Relaxed structures: In3As2Sb

In In3As2Sb, every In atom was replaced by Al or Ga. Each began in the structure of In3As2Sb, and the atoms and the lattice relaxed within its symmetry.

In3As2Sb (Cm), relaxed in r2SCAN (VASP):
{"group": "Cm", "cell": {"a": 22.987, "b": 4.429, "c": 7.669, "beta": 109.48}, "sites": [["As", "2a", 0.0003, 0, 0.005], ["As", "2a", 0.1646, 0, 0.5027], ["As", "2a", 0.3347, 0, 0.9979], ["As", "2a", 0.4992, 0, 0.4932], ["In", "2a", 0.1211, 0.5, 0.6083], ["In", "2a", 0.1228, 0, 0.138], ["In", "2a", 0.2874, 0, 0.6318], ["In", "2a", 0.2957, 0.5, 0.1174], ["In", "2a", 0.4576, 0, 0.12], ["In", "2a", 0.4655, 0.5, 0.6348], ["Sb", "2a", 0.1659, 0.5, 0.9964], ["Sb", "2a", 0.3353, 0.5, 0.5045]]}

In3As2Sb (Cm), relaxed in PBEsol (VASP):
{"group": "Cm", "cell": {"a": 22.883, "b": 4.413, "c": 7.637, "beta": 109.46}, "sites": [["As", "2a", 0.0004, 0, 0.0052], ["As", "2a", 0.1646, 0, 0.5031], ["As", "2a", 0.3346, 0, 0.9977], ["As", "2a", 0.4989, 0, 0.4929], ["In", "2a", 0.121, 0.5, 0.6082], ["In", "2a", 0.123, 0, 0.1382], ["In", "2a", 0.2874, 0, 0.6316], ["In", "2a", 0.2957, 0.5, 0.1174], ["In", "2a", 0.4576, 0, 0.1198], ["In", "2a", 0.4656, 0.5, 0.635], ["Sb", "2a", 0.1659, 0.5, 0.9962], ["Sb", "2a", 0.3354, 0.5, 0.5046]]}

Al3As2Sb (Cm), relaxed in r2SCAN (VASP):
{"group": "Cm", "cell": {"a": 21.464, "b": 4.132, "c": 7.163, "beta": 109.44}, "sites": [["Al", "2a", 0.1209, 0.5, 0.6357], ["Al", "2a", 0.1219, 0, 0.1043], ["Al", "2a", 0.287, 0, 0.9402], ["Al", "2a", 0.2963, 0.5, 0.4775], ["Al", "2a", 0.4577, 0, 0.7947], ["Al", "2a", 0.4661, 0.5, 0.2972], ["As", "2a", 0.1644, 0, 0.8259], ["As", "2a", 0.3352, 0, 0.6724], ["As", "2a", 0.4995, 0, 0.5058], ["As", "2a", 0.4999, 0.5, 0.9947], ["Sb", "2a", 0.1657, 0.5, 0.3352], ["Sb", "2a", 0.3353, 0.5, 0.1663]]}

Al3As2Sb (Cm), relaxed in PBEsol (VASP):
{"group": "Cm", "cell": {"a": 21.454, "b": 4.132, "c": 7.159, "beta": 109.46}, "sites": [["Al", "2a", 0.1207, 0.5, 0.6357], ["Al", "2a", 0.1222, 0, 0.1045], ["Al", "2a", 0.287, 0, 0.9403], ["Al", "2a", 0.2962, 0.5, 0.4772], ["Al", "2a", 0.4577, 0, 0.7951], ["Al", "2a", 0.4663, 0.5, 0.2971], ["As", "2a", 0.0001, 0, 0.9947], ["As", "2a", 0.1644, 0, 0.8254], ["As", "2a", 0.3352, 0, 0.6724], ["As", "2a", 0.4992, 0, 0.5057], ["Sb", "2a", 0.1657, 0.5, 0.3355], ["Sb", "2a", 0.3354, 0.5, 0.1663]]}

Ga3As2Sb (Cm), relaxed in r2SCAN (VASP):
{"group": "Cm", "cell": {"a": 21.381, "b": 4.123, "c": 7.135, "beta": 109.48}, "sites": [["As", "2a", 0.0004, 0.5, 0.4942], ["As", "2a", 0.1653, 0.5, 0.328], ["As", "2a", 0.3355, 0.5, 0.1736], ["As", "2a", 0.4995, 0.5, 0.0042], ["Ga", "2a", 0.0344, 0, 0.7033], ["Ga", "2a", 0.0425, 0.5, 0.2047], ["Ga", "2a", 0.2042, 0, 0.5245], ["Ga", "2a", 0.2127, 0.5, 0.0579], ["Ga", "2a", 0.3773, 0.5, 0.8939], ["Ga", "2a", 0.3788, 0, 0.3656], ["Sb", "2a", 0.165, 0, 0.8343], ["Sb", "2a", 0.3344, 0, 0.6659]]}

Ga3As2Sb (Cm), relaxed in PBEsol (VASP):
{"group": "Cm", "cell": {"a": 21.341, "b": 4.116, "c": 7.123, "beta": 109.49}, "sites": [["As", "2a", 0.0006, 0, 0.0053], ["As", "2a", 0.1645, 0, 0.5028], ["As", "2a", 0.3346, 0, 0.9974], ["As", "2a", 0.4994, 0, 0.493], ["Ga", "2a", 0.121, 0.5, 0.6075], ["Ga", "2a", 0.1228, 0, 0.1393], ["Ga", "2a", 0.2872, 0, 0.6326], ["Ga", "2a", 0.2958, 0.5, 0.1166], ["Ga", "2a", 0.4576, 0, 0.1195], ["Ga", "2a", 0.4658, 0.5, 0.6348], ["Sb", "2a", 0.1656, 0.5, 0.9966], ["Sb", "2a", 0.3351, 0.5, 0.5047]]}

Ga3As2Sb (Cm), held on the lattice of In3As2Sb, relaxed in r2SCAN (VASP):
{"group": "Cm", "cell": {"a": 22.987, "b": 4.429, "c": 7.669, "beta": 109.48}, "sites": [["As", "2a", 0.001, 0, 0.0048], ["As", "2a", 0.001, 0.5, 0.4964], ["As", "2a", 0.1643, 0, 0.4997], ["As", "2a", 0.3343, 0, 0.9971], ["Ga", "2a", 0.1215, 0.5, 0.6093], ["Ga", "2a", 0.1225, 0, 0.1373], ["Ga", "2a", 0.2881, 0, 0.6327], ["Ga", "2a", 0.2949, 0.5, 0.1167], ["Ga", "2a", 0.4582, 0, 0.1215], ["Ga", "2a", 0.4647, 0.5, 0.6333], ["Sb", "2a", 0.1651, 0.5, 0.9976], ["Sb", "2a", 0.3343, 0.5, 0.5037]]}

Ga3As2Sb (Cm), held on the lattice of In3As2Sb, relaxed in PBEsol (VASP):
{"group": "Cm", "cell": {"a": 22.883, "b": 4.413, "c": 7.637, "beta": 109.46}, "sites": [["As", "2a", 0.0009, 0.5, 0.4962], ["As", "2a", 0.0009, 0, 0.0047], ["As", "2a", 0.1644, 0, 0.5], ["As", "2a", 0.3343, 0, 0.9971], ["Ga", "2a", 0.1216, 0.5, 0.6093], ["Ga", "2a", 0.1225, 0, 0.1374], ["Ga", "2a", 0.2881, 0, 0.6327], ["Ga", "2a", 0.295, 0.5, 0.1165], ["Ga", "2a", 0.4581, 0, 0.1214], ["Ga", "2a", 0.4648, 0.5, 0.6334], ["Sb", "2a", 0.1651, 0.5, 0.9975], ["Sb", "2a", 0.3343, 0.5, 0.5037]]}
